Monoclinic Rb2Li2SnO4 from first principles

Rb2Li2SnO4 was built from Rb2Li2PbO4 (C2/m) by replacing Pb by Sn.

Structure relaxed by r2SCAN in our DFT code. Also run on that structure: the hybrid HSE06 (our DFT code). Relaxed separately: PBEsol (our DFT code).

Computing times, on virtual CPUs of a shared AMD EPYC server
Method | k-points | One run
r2SCAN (our DFT code) | 8×8×4 | 70 s on 1 CPU
PBEsol (our DFT code) | 8×8×4 | 48 s on 1 CPU
SCAN (VASP) | 8×8×4 | not given
TASK (VASP) | 8×8×4 | not given
DD-RSH-CAM (VASP) | 4×4×3 | not given
HSE06 (our DFT code) | 4×4×3 | 42 s on 1 CPU
One run is the wall time to compute the 9-atom cell from scratch, at fixed geometry with those k-points, plus any analysis of its bands, orbitals and charges, which differs between methods. One run of DD-RSH-CAM (VASP) leaves out the run for its permittivity.

Property | r2SCAN | HSE06 | PBEsol
Band gap (eV) | 3.34 | 4.30 | 2.61
Formation energy (eV/atom) | −1.832 | n/a | −1.717
Volume per atom (Å³) | 13.59 | n/a | 13.48
Mean static permittivity | 9.9 | n/a | 11.0
Bulk modulus (GPa) | n/a | n/a | 70
Harmonic-mean electron mass (m_e) | 0.408 | n/a | 0.381

In r2SCAN the gap is indirect; the valence edge is mainly O p. The hybrid DD-RSH-CAM in the program VASP disagrees on the band gap, giving 6.21 eV. TASK in the program VASP disagrees on the harmonic-mean electron mass, giving 0.549 m_e.

At 0 K, r2SCAN finds no imaginary vibration at the zone centre.

The crystal is monoclinic (C2/m). Its primitive cell in JSON:
{"lattice_angstrom": [[0.0, -3.3208, 0.0], [-6.0517, 1.6604, -0.0126], [2.1126, 0.0, -6.0799]], "species": ["Li", "Li", "O", "O", "O", "O", "Rb", "Rb", "Sn"], "fractional": [[0.6806, 0.3613, 0.9859], [0.3194, 0.6387, 0.0141], [0.8189, 0.6379, 0.875], [0.1811, 0.3621, 0.125], [0.5168, 0.0336, 0.7961], [0.4832, 0.9664, 0.2039], [0.8593, 0.7185, 0.4381], [0.1407, 0.2815, 0.5619], [0.0, 0.0, 0.0]]}